Relaxed structures: TiVO4

In TiVO4, a fraction x of the Ti atoms was replaced by Hf. Every composition used one cell of 12 atoms with 2 of these sites, and the atoms and the lattice relaxed.

HfVO4 (Pmc21), spin-polarized, relaxed in PBEsol (VASP):
{"group": "Pmc2_1", "cell": {"a": 3.845, "b": 9.148, "c": 5.92}, "sites": [["Hf", "2a", 0, 0.1248, 0.0184], ["O", "2a", 0, 0.043, 0.3158], ["O", "2a", 0, 0.3532, 0.9937], ["O", "2b", 0.5, 0.1862, 0.9663], ["O", "2b", 0.5, 0.4951, 0.7274], ["V", "2b", 0.5, 0.3963, 0.9785]]}
